Relaxed structures: CsRbF2

In CsRbF2, every F atom was replaced by H, Cl or Br. Each began in the structure of CsRbF2, and the atoms and the lattice relaxed within its symmetry.

CsRbF2 (R-3m), relaxed in RPBE (GPAW):
{"group": "R-3m", "cell": {"a": 4.308, "c": 21.148}, "sites": [["Cs", "3b", 0, 0, 0.5], ["F", "6c", 0, 0, 0.2546], ["Rb", "3a", 0, 0, 0]]}

CsRbF2 (R-3m), relaxed in r2SCAN+D3(BJ) (GPAW):
{"group": "R-3m", "cell": {"a": 4.088, "c": 20.204}, "sites": [["Cs", "3b", 0, 0, 0.5], ["F", "6c", 0, 0, 0.2558], ["Rb", "3a", 0, 0, 0]]}

CsRbF2 (R-3m), relaxed in PBE+D3 (CP2K):
{"group": "R-3m", "cell": {"a": 4.192, "c": 20.544}, "sites": [["Cs", "3b", 0, 0, 0.5], ["F", "6c", 0, 0, 0.2551], ["Rb", "3a", 0, 0, 0]]}

CsRbH2 (R-3m), relaxed in PBE (VASP):
{"group": "R-3m", "cell": {"a": 4.407, "c": 21.706}, "sites": [["Cs", "3b", 0, 0, 0.5], ["H", "6c", 0, 0, 0.2546], ["Rb", "3a", 0, 0, 0]]}

CsRbH2 (R-3m), relaxed in RPBE (GPAW):
{"group": "R-3m", "cell": {"a": 4.55, "c": 22.362}, "sites": [["Cs", "3b", 0, 0, 0.5], ["H", "6c", 0, 0, 0.2543], ["Rb", "3a", 0, 0, 0]]}

CsRbH2 (R-3m), relaxed in r2SCAN+D3(BJ) (GPAW):
{"group": "R-3m", "cell": {"a": 4.324, "c": 21.39}, "sites": [["Cs", "3b", 0, 0, 0.5], ["H", "6c", 0, 0, 0.2553], ["Rb", "3a", 0, 0, 0]]}

CsRbH2 (R-3m), relaxed in PBE+D3 (CP2K):
{"group": "R-3m", "cell": {"a": 4.383, "c": 21.556}, "sites": [["Cs", "3b", 0, 0, 0.5], ["H", "6c", 0, 0, 0.2547], ["Rb", "3a", 0, 0, 0]]}

CsRbCl2 (R-3m), relaxed in PBE (VASP):
{"group": "R-3m", "cell": {"a": 4.866, "c": 23.915}, "sites": [["Cl", "6c", 0, 0, 0.2546], ["Cs", "3b", 0, 0, 0.5], ["Rb", "3a", 0, 0, 0]]}

CsRbCl2 (R-3m), relaxed in RPBE (GPAW):
{"group": "R-3m", "cell": {"a": 5.025, "c": 24.674}, "sites": [["Cl", "6c", 0, 0, 0.2543], ["Cs", "3b", 0, 0, 0.5], ["Rb", "3a", 0, 0, 0]]}

CsRbCl2 (R-3m), relaxed in PBE+D3 (CP2K):
{"group": "R-3m", "cell": {"a": 4.903, "c": 24.16}, "sites": [["Cl", "6c", 0, 0, 0.2548], ["Cs", "3b", 0, 0, 0.5], ["Rb", "3a", 0, 0, 0]]}

CsRbBr2 (R-3m), relaxed in PBE (VASP):
{"group": "R-3m", "cell": {"a": 5.092, "c": 25.014}, "sites": [["Br", "6c", 0, 0, 0.2545], ["Cs", "3b", 0, 0, 0.5], ["Rb", "3a", 0, 0, 0]]}

CsRbBr2 (R-3m), relaxed in RPBE (GPAW):
{"group": "R-3m", "cell": {"a": 5.264, "c": 25.836}, "sites": [["Br", "6c", 0, 0, 0.2541], ["Cs", "3b", 0, 0, 0.5], ["Rb", "3a", 0, 0, 0]]}

CsRbBr2 (R-3m), relaxed in PBE+D3 (CP2K):
{"group": "R-3m", "cell": {"a": 5.133, "c": 25.299}, "sites": [["Br", "6c", 0, 0, 0.2548], ["Cs", "3b", 0, 0, 0.5], ["Rb", "3a", 0, 0, 0]]}
